PbTaO3Se (Amm2)

PbTaO3Se was built from PbRuO3S (Amm2; itself made from RuO2 by substitution) by replacing S by Se, then replacing Ru by Ta.

The geometry is from PBEsol (VASP, 520 eV cutoff) under symmetry constraints. Values from the machine-learned potential MACE-MPA-0 follow a separate relaxation.

Computing times, on virtual CPUs of a shared server
Method | k-points | One run
PBEsol (VASP) | 11×8×8 | 3.6 min on 2 CPUs
MACE-MPA-0 | n/a | under 1 s on 1 CPU
One run is the wall time to compute the 6-atom cell from scratch, at fixed geometry with those k-points, plus any analysis of its bands, orbitals and charges, which differs between methods.

The cell's proportions changed by 41% as it relaxed. A machine-learned potential finds that this structure, once disturbed, distorts and gains at least 138 meV per atom. The density of states is a broadened average over interpolated bands, and can be 20% or more from the value at the Fermi level itself.

The crystal is orthorhombic (Amm2). Its primitive cell in extended XYZ format, in Å:
6
Lattice="3.2193 0 0 0 3.2173 5.7524 0 -3.2173 5.7524" pbc="T T T"
O 1.61 0 9.89
O 0 1.341 5.538
O 0 -1.341 5.538
Se 1.61 0 1.75
Ta 0 0 10.94
Pb 1.61 0 6.611

Formation energy (eV/atom): PBEsol gives −1.613
Volume per atom (Å³): PBEsol gives 19.86, MACE-MPA-0 gives 22.37
Density of states at E_F (states/eV per atom): PBEsol gives 0.52

It has no band gap in PBEsol, and the states at the Fermi level are mainly Se p and O p.

At 0 K, MACE-MPA-0 finds a vibration that is very soft or unstable.